Relaxed structures: ZrTiTe4

A uniaxial stress strained ZrTiTe4 along [001]. Positive strain is tensile. The atoms and the rest of the lattice relaxed, so that the only stress is the imposed one.

ZrTiTe4 (P2/m), relaxed in optB88-vdW (VASP):
{"group": "P2/m", "cell": {"a": 6.637, "b": 3.895, "c": 6.76, "beta": 90.05}, "sites": [["Te", "2m", 0.2589, 0, 0.3436], ["Te", "2n", 0.2686, 0.5, 0.8234], ["Ti", "1f", 0, 0.5, 0.5], ["Zr", "1a", 0, 0, 0]]}

ZrTiTe4 (P2/m), relaxed in BEEF-vdW (VASP):
{"group": "P2/m", "cell": {"a": 6.781, "b": 3.904, "c": 6.845, "beta": 90.06}, "sites": [["Te", "2m", 0.3435, 0, 0.2522], ["Te", "2n", 0.1765, 0.5, 0.7386], ["Ti", "1e", 0.5, 0.5, 0], ["Zr", "1a", 0, 0, 0]]}

ZrTiTe4 (P2/m), -1% uniaxial strain along [001], relaxed in rVV10 (our DFT code):
{"group": "P2/m", "cell": {"a": 6.667, "b": 3.936, "c": 6.747, "beta": 90.19}, "sites": [["Te", "2m", 0.2599, 0, 0.6565], ["Te", "2n", 0.2696, 0.5, 0.1764], ["Ti", "1f", 0, 0.5, 0.5], ["Zr", "1a", 0, 0, 0]]}

ZrTiTe4 (P2/m), -1% uniaxial strain along [001], relaxed in optB88-vdW (VASP):
{"group": "P2/m", "cell": {"a": 6.653, "b": 3.904, "c": 6.691, "beta": 90.2}, "sites": [["Te", "2m", 0.2594, 0, 0.6564], ["Te", "2n", 0.269, 0.5, 0.1764], ["Ti", "1f", 0, 0.5, 0.5], ["Zr", "1a", 0, 0, 0]]}

ZrTiTe4 (P2/m), -1% uniaxial strain along [001], relaxed in HSE06+D3(BJ) (our DFT code):
{"group": "P2/m", "cell": {"a": 6.343, "b": 3.789, "c": 6.467, "beta": 90.2}, "sites": [["Te", "2m", 0.2704, 0, 0.6556], ["Te", "2n", 0.2814, 0.5, 0.177], ["Ti", "1f", 0, 0.5, 0.5], ["Zr", "1a", 0, 0, 0]]}

ZrTiTe4 (P2/m), -2% uniaxial strain along [001], relaxed in rVV10 (our DFT code):
{"group": "P2/m", "cell": {"a": 6.679, "b": 3.945, "c": 6.684, "beta": 90.45}, "sites": [["Te", "2m", 0.3434, 0, 0.7397], ["Te", "2n", 0.1763, 0.5, 0.2699], ["Ti", "1e", 0.5, 0.5, 0], ["Zr", "1a", 0, 0, 0]]}

ZrTiTe4 (P2/m), -2% uniaxial strain along [001], relaxed in optB88-vdW (VASP):
{"group": "P2/m", "cell": {"a": 6.624, "b": 3.913, "c": 6.669, "beta": 90.46}, "sites": [["Te", "2m", 0.3434, 0, 0.7402], ["Te", "2n", 0.1763, 0.5, 0.2693], ["Ti", "1e", 0.5, 0.5, 0], ["Zr", "1a", 0, 0, 0]]}

ZrTiTe4 (P2/m), -2% uniaxial strain along [001], relaxed in HSE06+D3(BJ) (our DFT code):
{"group": "P2/m", "cell": {"a": 6.353, "b": 3.796, "c": 6.402, "beta": 90.46}, "sites": [["Te", "2m", 0.271, 0, 0.6558], ["Te", "2n", 0.282, 0.5, 0.1768], ["Ti", "1f", 0, 0.5, 0.5], ["Zr", "1a", 0, 0, 0]]}

ZrTiTe4 (P2/m), -3% uniaxial strain along [001], relaxed in r2SCAN+D3(BJ) (our DFT code):
{"group": "P2/m", "cell": {"a": 6.536, "b": 3.913, "c": 6.649, "beta": 90.76}, "sites": [["Te", "2m", 0.3434, 0, 0.7416], ["Te", "2n", 0.1767, 0.5, 0.2676], ["Ti", "1e", 0.5, 0.5, 0], ["Zr", "1a", 0, 0, 0]]}

ZrTiTe4 (P2/m), -3% uniaxial strain along [001], relaxed in rVV10 (our DFT code):
{"group": "P2/m", "cell": {"a": 6.611, "b": 3.955, "c": 6.702, "beta": 90.72}, "sites": [["Te", "2m", 0.3432, 0, 0.7393], ["Te", "2n", 0.1763, 0.5, 0.2702], ["Ti", "1e", 0.5, 0.5, 0], ["Zr", "1a", 0, 0, 0]]}

ZrTiTe4 (P2/m), -3% uniaxial strain along [001], relaxed in optB88-vdW (VASP):
{"group": "P2/m", "cell": {"a": 6.556, "b": 3.923, "c": 6.686, "beta": 90.77}, "sites": [["Te", "2m", 0.343, 0, 0.7398], ["Te", "2n", 0.1764, 0.5, 0.2696], ["Ti", "1e", 0.5, 0.5, 0], ["Zr", "1a", 0, 0, 0]]}

ZrTiTe4 (P2/m), -3% uniaxial strain along [001], relaxed in BEEF-vdW (VASP):
{"group": "P2/m", "cell": {"a": 6.578, "b": 3.926, "c": 6.922, "beta": 90.72}, "sites": [["Te", "2m", 0.3429, 0, 0.7471], ["Te", "2n", 0.1765, 0.5, 0.2618], ["Ti", "1e", 0.5, 0.5, 0], ["Zr", "1a", 0, 0, 0]]}

ZrTiTe4 (P2/m), -3% uniaxial strain along [001], relaxed in r2SCAN+rVV10 (our DFT code):
{"group": "P2/m", "cell": {"a": 6.544, "b": 3.919, "c": 6.675, "beta": 90.76}, "sites": [["Te", "2m", 0.3435, 0, 0.7424], ["Te", "2n", 0.1767, 0.5, 0.2668], ["Ti", "1e", 0.5, 0.5, 0], ["Zr", "1a", 0, 0, 0]]}

ZrTiTe4 (P2/m), -3% uniaxial strain along [001], relaxed in HSE06+D3(BJ) (our DFT code):
{"group": "P2/m", "cell": {"a": 6.336, "b": 3.805, "c": 6.362, "beta": 90.71}, "sites": [["Te", "2m", 0.344, 0, 0.7284], ["Te", "2n", 0.1767, 0.5, 0.2824], ["Ti", "1e", 0.5, 0.5, 0], ["Zr", "1a", 0, 0, 0]]}

ZrTiTe4 (P2/m), -3% uniaxial strain along [001], relaxed in LDA (CP2K):
{"group": "P2/m", "cell": {"a": 6.401, "b": 3.819, "c": 6.518, "beta": 90.64}, "sites": [["Te", "2m", 0.3434, 0, 0.7351], ["Te", "2n", 0.1763, 0.5, 0.2745], ["Ti", "1e", 0.5, 0.5, 0], ["Zr", "1a", 0, 0, 0]]}

ZrTiTe4 (P2/m), -3% uniaxial strain along [001], other dimensions held, relaxed in r2SCAN+D3(BJ) (our DFT code):
{"group": "P2/m", "cell": {"a": 6.535, "b": 3.887, "c": 6.604, "beta": 90.01}, "sites": [["Te", "2m", 0.346, 0, 0.2603], ["Te", "2n", 0.1741, 0.5, 0.7302], ["Ti", "1e", 0.5, 0.5, 0], ["Zr", "1a", 0, 0, 0]]}

ZrTiTe4 (P2/m), -3% uniaxial strain along [001], other dimensions held, relaxed in rVV10 (our DFT code):
{"group": "P2/m", "cell": {"a": 6.611, "b": 3.926, "c": 6.65, "beta": 90.04}, "sites": [["Te", "2m", 0.3457, 0, 0.2628], ["Te", "2n", 0.1738, 0.5, 0.7274], ["Ti", "1e", 0.5, 0.5, 0], ["Zr", "1a", 0, 0, 0]]}

ZrTiTe4 (P2/m), -3% uniaxial strain along [001], other dimensions held, relaxed in optB88-vdW (VASP):
{"group": "P2/m", "cell": {"a": 6.556, "b": 3.894, "c": 6.645, "beta": 90.04}, "sites": [["Te", "2m", 0.3457, 0, 0.2622], ["Te", "2n", 0.1737, 0.5, 0.7282], ["Ti", "1e", 0.5, 0.5, 0], ["Zr", "1a", 0, 0, 0]]}

ZrTiTe4 (P2/m), -3% uniaxial strain along [001], other dimensions held, relaxed in HSE06+D3(BJ) (our DFT code):
{"group": "P2/m", "cell": {"a": 6.329, "b": 3.782, "c": 6.336, "beta": 90.04}, "sites": [["Te", "2m", 0.2729, 0, 0.654], ["Te", "2n", 0.2839, 0.5, 0.1746], ["Ti", "1f", 0, 0.5, 0.5], ["Zr", "1a", 0, 0, 0]]}
